Relaxed structures: SbBN2

In SbBN2, every N atom was replaced by P or As. Each began in the structure of SbBN2, and the atoms and the lattice relaxed within its symmetry.

SbBN2 (P3m1), unstable to distortion according to a learned potential, relaxed in rev-vdW-DF2 (VASP):
{"group": "P3m1", "cell": {"a": 2.872, "c": 21.892}, "sites": [["B", "1a", 0, 0, 0.2945], ["B", "1a", 0, 0, 0.6548], ["B", "1b", "1/3", "2/3", 0.146], ["N", "1b", "1/3", "2/3", 0.0733], ["N", "1b", "1/3", "2/3", 0.2958], ["N", "1b", "1/3", "2/3", 0.6561], ["N", "1c", "2/3", "1/3", 0.1595], ["N", "1c", "2/3", "1/3", 0.5243], ["N", "1c", "2/3", "1/3", 0.8841], ["Sb", "1a", 0, 0, 0.0137], ["Sb", "1b", "1/3", "2/3", 0.4697], ["Sb", "1b", "1/3", "2/3", 0.8282]]}

SbBP2 (P3m1), unstable to distortion according to a learned potential, relaxed in rev-vdW-DF2 (VASP):
{"group": "P3m1", "cell": {"a": 3.367, "c": 24.433}, "sites": [["B", "1a", 0, 0, 0.3009], ["B", "1a", 0, 0, 0.6571], ["B", "1b", "1/3", "2/3", 0.1511], ["P", "1b", "1/3", "2/3", 0.0702], ["P", "1b", "1/3", "2/3", 0.3007], ["P", "1b", "1/3", "2/3", 0.6571], ["P", "1c", "2/3", "1/3", 0.1733], ["P", "1c", "2/3", "1/3", 0.5285], ["P", "1c", "2/3", "1/3", 0.8827], ["Sb", "1a", 0, 0, 0.0019], ["Sb", "1b", "1/3", "2/3", 0.4617], ["Sb", "1b", "1/3", "2/3", 0.8148]]}
